Relaxed structures: BN

In BN, every B atom was replaced by Al or Ga. Each began in the structure of BN, and the atoms and the lattice relaxed within its symmetry.

BN (P63/mmc), unstable to distortion according to a learned potential, relaxed in vdW-DF2 (SIESTA):
{"group": "P6_3/mmc", "cell": {"a": 2.549, "c": 6.777}, "sites": [["B", "2b", 0, 0, 0.25], ["N", "2d", "1/3", "2/3", 0.75]]}

AlN (P63/mmc), unstable to distortion according to a learned potential, relaxed in vdW-DF2 (SIESTA):
{"group": "P6_3/mmc", "cell": {"a": 3.166, "c": 7.574}, "sites": [["Al", "2b", 0, 0, 0.25], ["N", "2d", "1/3", "2/3", 0.75]]}

GaN (P63/mmc), unstable to distortion according to a learned potential, relaxed in vdW-DF2 (SIESTA):
{"group": "P6_3/mmc", "cell": {"a": 3.28, "c": 7.65}, "sites": [["Ga", "2b", 0, 0, 0.25], ["N", "2d", "1/3", "2/3", 0.75]]}
